Cs2RbFeF6 (I4/m)

Cs2RbFeF6 was built from Cs2RbRuF6 (I4/m) by replacing Ru by Fe.

Quantum ESPRESSO relaxed the cell in PBEsol, with GBRV 1.5 ultrasoft PBEsol pseudopotentials, cutoffs of 45 Ry for the orbitals and 360 Ry for the density, and Gaussian smearing of 0.1 eV. That geometry also served for the hybrid HSE06 (VASP) and r2SCAN (VASP). A copy was also relaxed with the machine-learned potential PET-OMat-S.

Computing times, on virtual CPUs of a shared Intel Xeon server
Method | k-points | One run
PBEsol (Quantum ESPRESSO) | 6×6×6 | 4.1 min on 8 CPUs
r2SCAN (VASP) | 6×6×6 | not given
HSE06 (VASP) | 6×6×6 | not given
PET-OMat-S | n/a | under 1 s on 1 CPU
PBEsol+DMFT (w2dynamics) | 6×6×6 | not given
One run is the wall time to compute the 10-atom cell from scratch, at fixed geometry with those k-points, plus any analysis of its bands, orbitals and charges, which differs between methods. HSE06 (VASP) takes its exact exchange from every second k-point along each axis. DMFT's k-points and times are for primitive cells, which can have fewer atoms, and one run covers its bands and all the iterations of its loop.

The spins were started parallel, and another order may lie lower.

Property | Method and value
Band gap (eV) | PBEsol gives 1.64, HSE06 gives 5.13, r2SCAN gives 2.71
Formation energy (eV/atom) | PBEsol gives −2.630
Spin moment per atom (μB) | PBEsol gives 0.50, HSE06 gives 0.50, r2SCAN gives 0.50
Volume per atom (Å³) | PBEsol gives 19.33, PET-OMat-S gives 20.64
Bulk modulus (GPa) | PET-OMat-S gives 31

In PBEsol the valence edge is mainly F p and Fe d; the conduction edge is mainly Fe d. In VASP, PBEsol gives a band gap of 1.46 eV. Dynamical mean-field theory (PBEsol+DMFT in w2dynamics; U = 7.2 eV and J = 0.82 eV on Fe d; a static U of 12 eV on F p) describes the paramagnet at 600 K. Such results depend on U and J, and a gap is typically 0.6 eV off. The paramagnet is an insulator, whose states are 52% Fe d just below the gap and 98% just above. It has a gap of about 6.1 eV and unscreened d moments of up to 4.8 μB.

At 0 K, PET-OMat-S finds no imaginary vibration in a supercell of 80 atoms.

The crystal is tetragonal (I4/m). Its primitive cell in extended XYZ format, in Å:
10
Lattice="-3.2367 3.2367 4.6119 3.2367 -3.2367 4.6119 3.2367 3.2367 -4.6119" pbc="T T T"
F 0 0 2.662
F 0 0 6.562
F 1.687 2.057 0
F 1.55 1.18 4.612
F 4.417 1.687 0
F -1.18 1.55 4.612
Rb 0 0 0
Fe 0 0 4.612
Cs 0 3.237 2.306
Cs 3.237 0 2.306